Relaxed structures: In4Al2N5P

In In4Al2N5P, one Al atom in 4 (site 2 of 2) was replaced by Zn, Ga or Ge. All runs used one cell of 24 atoms, in which the atoms and the lattice relaxed.

Zn substituting for Al (site 2 of 2) in In4Al2N5P (Cm), 1 in 4, relaxed in PBEsol (VASP):
24
Lattice="-0.0866 -3.3704 5.795 0.0865 -3.3711 -5.7954 9.2487 1.6855 -0.1383" pbc="T T T"
N 2.049 -3.372 -5.159
In 8.14 -3.368 -3.129
In 2.146 -3.387 -3.005
Zn 5.239 -1.684 -2.563
N 0.976 -5.072 -2.318
N 4.202 -3.46 -2.262
N 1.014 -1.674 -2.321
N 7.266 -1.682 -2.121
Al 7.418 -5.055 -0.259
Al 7.459 -1.684 -0.264
In 0.926 -5.059 -0.156
In 3.911 -3.386 -0.169
In 0.931 -1.683 -0.157
In 3.91 0.016 -0.161
N 8.134 -3.375 0.417
N 8.135 0.007 0.411
N 1.962 -3.371 0.627
P 5.401 -5.054 0.92
P 5.397 -1.687 0.877
In 8.07 -3.371 2.671
In 2.079 -3.358 2.782
Al 5.123 -1.686 3.231
N 4.123 -3.282 3.54
N 7.02 -1.686 3.657

Ga substituting for Al (site 2 of 2) in In4Al2N5P (Cm), 1 in 4, relaxed in PBEsol (VASP):
24
Lattice="-0.0895 -3.4199 5.7767 0.0896 -3.4201 -5.7768 9.179 1.7099 -0.1437" pbc="T T T"
N 2.029 -3.421 -5.148
In 8.074 -3.426 -3.128
In 2.125 -3.425 -2.994
Ga 5.188 -1.71 -2.629
N 0.987 -5.133 -2.309
N 4.226 -3.455 -2.25
N 0.998 -1.707 -2.312
N 7.121 -1.709 -2.133
Al 7.376 -5.13 -0.246
Al 7.37 -1.71 -0.247
In 0.94 -5.129 -0.14
In 3.917 -3.407 -0.119
In 0.937 -1.71 -0.142
In 3.912 -0.015 -0.121
N 8.068 -3.42 0.396
N 8.067 0 0.395
N 1.943 -3.419 0.627
P 5.33 -5.134 0.851
P 5.344 -1.707 0.882
In 7.989 -3.414 2.65
In 2.04 -3.415 2.78
Al 5.1 -1.71 3.202
N 4.137 -3.384 3.526
N 6.982 -1.71 3.65

Ge substituting for Al (site 2 of 2) in In4Al2N5P (Cm), 1 in 4, relaxed in PBEsol (VASP):
24
Lattice="-0.0899 -3.4456 5.7688 0.0901 -3.4453 -5.7685 9.1876 1.7225 -0.144" pbc="T T T"
N 2.026 -3.446 -5.138
In 8.088 -3.466 -3.13
In 2.111 -3.448 -2.983
Ge 5.193 -1.723 -2.663
N 0.986 -5.166 -2.304
N 0.993 -1.724 -2.305
N 4.275 -3.433 -2.247
N 7.059 -1.722 -2.151
Al 7.403 -5.167 -0.239
Al 7.357 -1.724 -0.241
In 0.952 -5.164 -0.134
In 3.92 -3.413 -0.097
In 0.943 -1.726 -0.132
In 3.918 -0.034 -0.096
N 8.073 -3.441 0.38
N 8.067 -0.005 0.376
N 1.941 -3.444 0.635
P 5.324 -5.169 0.828
P 5.344 -1.723 0.887
In 8.002 -3.426 2.639
In 2.025 -3.441 2.79
Al 5.128 -1.724 3.188
N 4.186 -3.459 3.524
N 6.991 -1.724 3.655
